Relaxed structures: LaP

Biaxial strain was applied to LaP in the (001) plane. Positive strain is tensile. The atoms and the rest of the lattice relaxed, so that the only stress is the imposed one.

LaP (Fm-3m), -3% biaxial strain in the (001) plane, relaxed in PBEsol (GPAW):
{"group": "I4/mmm", "cell": {"a": 4.102, "c": 6.033}, "sites": [["La", "2a", 0, 0, 0], ["P", "2b", 0, 0, 0.5]]}

LaP (Fm-3m), -1.5% biaxial strain in the (001) plane, relaxed in PBEsol (GPAW):
{"group": "I4/mmm", "cell": {"a": 4.166, "c": 6.007}, "sites": [["La", "2a", 0, 0, 0], ["P", "2b", 0, 0, 0.5]]}

LaP (Fm-3m), +1.5% biaxial strain in the (001) plane, relaxed in PBEsol (GPAW):
{"group": "I4/mmm", "cell": {"a": 4.292, "c": 5.954}, "sites": [["La", "2a", 0, 0, 0], ["P", "2b", 0, 0, 0.5]]}

LaP (Fm-3m), +3% biaxial strain in the (001) plane, relaxed in PBEsol (GPAW):
{"group": "I4/mmm", "cell": {"a": 4.356, "c": 5.929}, "sites": [["La", "2a", 0, 0, 0], ["P", "2b", 0, 0, 0.5]]}

LaP (Fm-3m), +3% biaxial strain in the (001) plane, other dimensions held, relaxed in PBEsol (GPAW):
{"group": "I4/mmm", "cell": {"a": 4.356, "c": 5.981}, "sites": [["La", "2a", 0, 0, 0], ["P", "2b", 0, 0, 0.5]]}
